ZrIr3Ge4 (Pm)

ZrIr3Ge4 was derived from ZrNi3Ge4 (Pm; itself made from NiGe by substitution) by replacing Ni by Ir.

How was it computed?
We optimised the atoms and lattice with plane-wave r2SCAN in VASP, keeping the symmetry. For comparison we relaxed it with PBEsol (Quantum ESPRESSO) and the machine-learned potential MACE-MPA-0.

Computing times, on virtual CPUs of a shared Intel Xeon server
Method | k-points | One run
r2SCAN (VASP) | 6×9×7 | not given
r2SCAN (GPAW) | 6×9×7 | 6.5 min on 8 CPUs
PBEsol (Quantum ESPRESSO) | 6×9×7 | not given
MACE-MPA-0 | n/a | under 1 s on 1 CPU
One run is the wall time to compute the 8-atom cell from scratch, at fixed geometry with those k-points, plus any analysis of its bands, orbitals and charges, which differs between methods.

The cell's proportions changed by 38% as it relaxed. The density of states is a broadened average over interpolated bands, and can be 20% or more from the value at the Fermi level itself.

Where are the atoms?
The crystal is monoclinic (Pm). Its primitive cell in fractional coordinates:
a, b, c = 5.705, 3.82, 6.17 Å; α, β, γ = 90°, 89.67°, 90°
Ir 0.4952 0 0.701
Ir 0.4887 0.5 0.3058
Ir 0.9962 0.5 0.1745
Ge 0.6585 0 0.1051
Ge 0.359 0.5 0.9191
Ge 0.1953 0 0.3914
Ge 0.791 0.5 0.5786
Zr 0.0162 0 0.8246

What is known of its stability?
At 0 K, MACE-MPA-0 finds no imaginary vibration in a supercell of 64 atoms.

What does the calculation predict?
Method | Formation energy (eV/atom) | Volume per atom (Å³) | Bulk modulus (GPa) | Density of states at E_F (states/eV per atom)
r2SCAN | −0.413 | 16.81 | n/a | 0.40
PBEsol | −0.402 | 16.44 | n/a | 0.43
MACE-MPA-0 | −0.396 | 16.99 | 149 | n/a

It has no band gap in r2SCAN.